Crystal record: Sc6In4AlGa (I4/mmm)

Sc6In4AlGa was derived from Sc3In2Al (P4/mmm) by replacing 50% of the Al by Ga in an ordered pattern.

How was it computed?
The geometry is from r2SCAN (our DFT code, 500 eV cutoff) under symmetry constraints. Values from the hybrid HSE06 (our DFT code) and PBEsol (our DFT code) follow a separate relaxation.

Computing times, on virtual CPUs of a shared AMD EPYC server
Method | k-points | One run
r2SCAN (our DFT code) | 7×7×7 | 1.9 min on 1 CPU
PBEsol (our DFT code) | 7×7×7 | 62 s on 1 CPU
rMS-RPBEl (VASP) | 7×7×7 | not given
revTPSS (VASP) | 7×7×7 | not given
HSE06 (our DFT code) | 7×7×7 | 2.2 min on 16 CPUs
One run is the wall time to compute the 12-atom cell from scratch, at fixed geometry with those k-points, plus any analysis of its bands, orbitals and charges, which differs between methods.

HSE06 tends to make a metal's bands too wide and its moments too large, so a GGA is often nearer to measurement. The density of states is a broadened average over interpolated bands, and can be 20% or more from the value at the Fermi level itself.

Where are the atoms?
The crystal is tetragonal, I4/mmm (No. 139), with a = 4.470 Å, c = 25.365 Å. Its sites are Ga 2b (0, 0, 1/2); Al 2a (0, 0, 0); Sc 4d (0, 1/2, 1/4), 8g (0, 1/2, 0.0757); In 4e (0, 0, 0.3362), 4e (0, 0, 0.1639).

What is known of its stability?
At 0 K, r2SCAN finds no imaginary vibration at the zone centre, though the machine-learned potential PET-MAD-S 1.6 finds it unstable, with imaginary vibration in a supercell of 48 atoms (down to 26i cm⁻¹). Its r2SCAN energy of mixing from Sc3In2Al and Sc3In2Ga in the P4/mmm structure is +4 meV/atom.

What does the calculation predict?
Formation energy (eV/atom): r2SCAN gives −0.550, HSE06 gives −0.524, PBEsol gives −0.512
Volume per atom (Å³): r2SCAN gives 21.12, HSE06 gives 21.22, PBEsol gives 20.51
Bulk modulus (GPa): PBEsol gives 76
Density of states within 0.4 eV of E_F (states/eV per atom): r2SCAN gives 0.77, HSE06 gives 0.60, PBEsol gives 0.83
Shear modulus (GPa): PBEsol gives 45
Debye temperature from elasticity (K): PBEsol gives 344

It has no band gap in r2SCAN, and the states at the Fermi level are mainly Sc d. It has none in HSE06 either.